Relaxed structures: La3Ti2N3O4

Biaxial strain was applied to La3Ti2N3O4 in the (001) plane. Positive strain is tensile. The atoms and the rest of the lattice relaxed, so that the only stress is the imposed one.

La3Ti2N3O4 (I-4m2), unstable to distortion according to a learned potential, relaxed in PBE (SIESTA):
{"group": "I-4m2", "cell": {"a": 3.956, "c": 20.863}, "sites": [["La", "2a", 0, 0, 0], ["La", "4e", 0, 0, 0.1823], ["N", "2b", 0, 0, 0.5], ["N", "4f", 0, 0.5, 0.0992], ["O", "4e", 0, 0, 0.2955], ["O", "4f", 0, 0.5, 0.605], ["Ti", "4e", 0, 0, 0.4072]]}

La3Ti2N3O4 (I-4m2), -1.5% biaxial strain in the (001) plane, relaxed in PBEsol (VASP):
{"group": "I-4m2", "cell": {"a": 3.846, "c": 20.824}, "sites": [["La", "2b", 0, 0, 0.5], ["La", "4e", 0, 0, 0.3175], ["N", "2a", 0, 0, 0], ["N", "4f", 0, 0.5, 0.6], ["O", "4e", 0, 0, 0.2047], ["O", "4f", 0, 0.5, 0.1054], ["Ti", "4e", 0, 0, 0.0924]]}

La3Ti2N3O4 (I-4m2), -1.5% biaxial strain in the (001) plane, relaxed in PBE (SIESTA):
{"group": "I-4m2", "cell": {"a": 3.897, "c": 21.166}, "sites": [["La", "2a", 0, 0, 0], ["La", "4e", 0, 0, 0.1827], ["N", "2b", 0, 0, 0.5], ["N", "4f", 0, 0.5, 0.0995], ["O", "4e", 0, 0, 0.2952], ["O", "4f", 0, 0.5, 0.6053], ["Ti", "4e", 0, 0, 0.4081]]}

La3Ti2N3O4 (I-4m2), -3% biaxial strain in the (001) plane, relaxed in PBEsol (VASP):
{"group": "I-4m2", "cell": {"a": 3.787, "c": 21.161}, "sites": [["La", "2a", 0, 0, 0], ["La", "4e", 0, 0, 0.183], ["N", "2b", 0, 0, 0.5], ["N", "4f", 0, 0.5, 0.1005], ["O", "4e", 0, 0, 0.2949], ["O", "4f", 0, 0.5, 0.6058], ["Ti", "4e", 0, 0, 0.4088]]}

La3Ti2N3O4 (I-4m2), -3% biaxial strain in the (001) plane, relaxed in PBE (SIESTA):
{"group": "I-4m2", "cell": {"a": 3.837, "c": 21.502}, "sites": [["La", "2a", 0, 0, 0], ["La", "4e", 0, 0, 0.1832], ["N", "2b", 0, 0, 0.5], ["N", "4f", 0, 0.5, 0.1], ["O", "4e", 0, 0, 0.2947], ["O", "4f", 0, 0.5, 0.6055], ["Ti", "4e", 0, 0, 0.4092]]}

La3Ti2N3O4 (I-4m2), -4.5% biaxial strain in the (001) plane, relaxed in PBEsol (VASP):
{"group": "I-4m2", "cell": {"a": 3.729, "c": 21.547}, "sites": [["La", "2a", 0, 0, 0], ["La", "4e", 0, 0, 0.1835], ["N", "2b", 0, 0, 0.5], ["N", "4f", 0, 0.5, 0.101], ["O", "4e", 0, 0, 0.2942], ["O", "4f", 0, 0.5, 0.6063], ["Ti", "4e", 0, 0, 0.4101]]}

La3Ti2N3O4 (I-4m2), -4.5% biaxial strain in the (001) plane, relaxed in PBE (SIESTA):
{"group": "I-4m2", "cell": {"a": 3.778, "c": 21.887}, "sites": [["La", "2a", 0, 0, 0], ["La", "4e", 0, 0, 0.1836], ["N", "2b", 0, 0, 0.5], ["N", "4f", 0, 0.5, 0.1004], ["O", "4e", 0, 0, 0.294], ["O", "4f", 0, 0.5, 0.606], ["Ti", "4e", 0, 0, 0.4105]]}

La3Ti2N3O4 (I-4m2), -4.5% biaxial strain in the (001) plane, other dimensions held, relaxed in PBEsol (VASP):
{"group": "I-4m2", "cell": {"a": 3.729, "c": 20.53}, "sites": [["La", "2a", 0, 0, 0], ["La", "4e", 0, 0, 0.1832], ["N", "2b", 0, 0, 0.5], ["N", "4f", 0, 0.5, 0.1015], ["O", "4e", 0, 0, 0.2958], ["O", "4f", 0, 0.5, 0.6054], ["Ti", "4e", 0, 0, 0.4077]]}

La3Ti2N3O4 (I-4m2), -4.5% biaxial strain in the (001) plane, other dimensions held, relaxed in PBE (SIESTA):
{"group": "I-4m2", "cell": {"a": 3.778, "c": 20.862}, "sites": [["La", "2b", 0, 0, 0.5], ["La", "4e", 0, 0, 0.3165], ["N", "2a", 0, 0, 0], ["N", "4f", 0, 0.5, 0.6011], ["O", "4e", 0, 0, 0.2043], ["O", "4f", 0, 0.5, 0.1053], ["Ti", "4e", 0, 0, 0.092]]}
